Relaxed structures: SnZrTi2O8

Hydrostatic pressure was applied to SnZrTi2O8. The atoms and the lattice relaxed at each pressure.

SnZrTi2O8 (Pmm2), at 3 GPa, relaxed in PBEsol (VASP):
{"group": "Pmm2", "cell": {"a": 3.444, "b": 3.472, "c": 10.346}, "sites": [["O", "1b", 0, 0.5, 0.0799], ["O", "1b", 0, 0.5, 0.3419], ["O", "1b", 0, 0.5, 0.6025], ["O", "1b", 0, 0.5, 0.8395], ["O", "1c", 0.5, 0, 0.146], ["O", "1c", 0.5, 0, 0.4059], ["O", "1c", 0.5, 0, 0.6727], ["O", "1c", 0.5, 0, 0.9114], ["Sn", "1a", 0, 0, 0.5055], ["Ti", "1a", 0, 0, 0.9956], ["Ti", "1d", 0.5, 0.5, 0.7563], ["Zr", "1d", 0.5, 0.5, 0.2428]]}

SnZrTi2O8 (Pmm2), at 6 GPa, relaxed in PBEsol (VASP):
{"group": "Pmm2", "cell": {"a": 3.434, "b": 3.458, "c": 10.262}, "sites": [["O", "1b", 0, 0.5, 0.0811], ["O", "1b", 0, 0.5, 0.3432], ["O", "1b", 0, 0.5, 0.6037], ["O", "1b", 0, 0.5, 0.8409], ["O", "1c", 0.5, 0, 0.1446], ["O", "1c", 0.5, 0, 0.405], ["O", "1c", 0.5, 0, 0.6715], ["O", "1c", 0.5, 0, 0.91], ["Sn", "1a", 0, 0, 0.5055], ["Ti", "1a", 0, 0, 0.9954], ["Ti", "1d", 0.5, 0.5, 0.7565], ["Zr", "1d", 0.5, 0.5, 0.2428]]}

SnZrTi2O8 (Pmm2), at 9 GPa, relaxed in PBEsol (VASP):
{"group": "Pmm2", "cell": {"a": 3.423, "b": 3.445, "c": 10.188}, "sites": [["O", "1b", 0, 0.5, 0.0821], ["O", "1b", 0, 0.5, 0.3444], ["O", "1b", 0, 0.5, 0.6048], ["O", "1b", 0, 0.5, 0.8421], ["O", "1c", 0.5, 0, 0.1434], ["O", "1c", 0.5, 0, 0.4041], ["O", "1c", 0.5, 0, 0.6704], ["O", "1c", 0.5, 0, 0.9087], ["Sn", "1a", 0, 0, 0.5056], ["Ti", "1a", 0, 0, 0.9952], ["Ti", "1d", 0.5, 0.5, 0.7567], ["Zr", "1d", 0.5, 0.5, 0.2428]]}
